Relaxed structures: GeSi2O6

In GeSi2O6, every Si atom was replaced by Ti or Hf. Each began in the structure of GeSi2O6, and the atoms and the lattice relaxed within its symmetry.

GeTi2O6 (C222), relaxed in PBEsol (GPAW):
{"group": "C222", "cell": {"a": 5.667, "b": 9.728, "c": 6.19}, "sites": [["Ge", "2b", 0, 0.5, 0], ["O", "4h", 0, 0.2104, 0.5], ["O", "8l", 0.182, 0.3972, 0.1638], ["Ti", "4k", 0.25, 0.25, 0.3298]]}

GeHf2O6 (C222), relaxed in PBEsol (GPAW):
{"group": "C222", "cell": {"a": 6.029, "b": 10.124, "c": 6.52}, "sites": [["Ge", "2b", 0, 0.5, 0], ["Hf", "4k", 0.25, 0.25, 0.3248], ["O", "4h", 0, 0.2058, 0.5], ["O", "8l", 0.1694, 0.4004, 0.1555]]}
